Relaxed structures: Ge2N2O

In Ge2N2O, one Ge atom in 16 was replaced by Si or In. All runs used one cell of 40 atoms, in which the atoms and the lattice relaxed.

In substituting for Ge in Ge2N2O (Cmc21), 1 in 16, spin-polarized, relaxed in r2SCAN:
40
Lattice="0.0252 -5.8034 -5.1735 0.0219 5.7859 -5.1539 9.4496 -0.0027 -0.0426" pbc="T T T"
N 7.523 -0.747 -9.519
Ge 1.691 -0.966 -7.842
Ge 3.168 1.95 -7.813
Ge 7.837 -0.883 -7.722
Ge 6.469 2.013 -7.74
O 4.812 1.518 -7.397
O 0.051 -1.327 -7.309
N 2.068 0.674 -7.162
N 2.746 -2.192 -6.975
N 6.774 -2.157 -6.945
N 7.487 0.734 -6.921
N 2.761 3.522 -6.943
N 6.788 3.625 -6.924
Ge 1.696 -4.981 -5.22
Ge 7.843 -4.915 -5.173
Ge 3.105 -2.058 -5.198
Ge 6.419 -2.02 -5.159
In 1.485 0.975 -5.202
Ge 3.184 3.754 -5.165
Ge 7.658 0.938 -5.103
Ge 6.388 3.823 -5.145
O 4.769 4.468 -4.896
O 0.068 -4.468 -4.79
O 4.749 -1.6 -4.774
O 9.17 1.573 -4.558
N 2.804 -3.713 -4.455
N 1.974 4.952 -4.464
N 6.817 -3.624 -4.365
N 7.421 -0.721 -4.352
N 6.483 2.16 -4.363
N 1.999 -0.9 -4.345
N 2.968 2.169 -4.336
Ge 1.694 -0.972 -2.562
Ge 7.81 -0.876 -2.574
Ge 3.145 1.985 -2.566
Ge 6.369 2.022 -2.541
O 0.018 -1.352 -2.163
O 4.758 1.586 -1.978
N 2.048 0.687 -1.832
N 7.461 0.744 -1.785

In substituting for Ge in Ge2N2O (Cmc21), 1 in 16, spin-polarized, relaxed in PBEsol:
40
Lattice="0.0249 -5.8143 -5.177 0.0227 5.7987 -5.1594 9.4589 -0.0019 -0.043" pbc="T T T"
N 7.54 -0.75 -9.536
Ge 1.689 -0.962 -7.847
Ge 3.171 1.951 -7.821
Ge 6.469 2.014 -7.751
Ge 7.85 -0.886 -7.733
O 4.815 1.502 -7.377
O 0.051 -1.362 -7.304
N 2.05 0.686 -7.172
N 2.756 -2.191 -6.984
N 6.769 -2.157 -6.96
N 2.769 3.535 -6.957
N 7.507 0.739 -6.936
N 6.788 3.635 -6.941
Ge 1.694 -4.983 -5.224
Ge 7.854 -4.923 -5.181
Ge 3.105 -2.053 -5.196
Ge 6.419 -2.022 -5.168
In 1.492 0.971 -5.207
Ge 3.192 3.77 -5.175
Ge 6.395 3.833 -5.156
Ge 7.678 0.939 -5.114
O 4.777 4.495 -4.885
O 0.067 -4.454 -4.772
O 4.752 -1.581 -4.756
N 2.82 -3.723 -4.465
O 9.188 1.582 -4.546
N 1.973 4.966 -4.473
N 6.812 -3.634 -4.377
N 1.987 -0.897 -4.356
N 7.44 -0.726 -4.366
N 6.488 2.161 -4.377
N 2.967 2.177 -4.346
Ge 1.69 -0.972 -2.574
Ge 7.823 -0.881 -2.581
Ge 3.151 1.99 -2.567
Ge 6.375 2.025 -2.549
O 0.018 -1.367 -2.13
O 4.765 1.571 -1.972
N 2.045 0.693 -1.837
N 7.475 0.747 -1.795
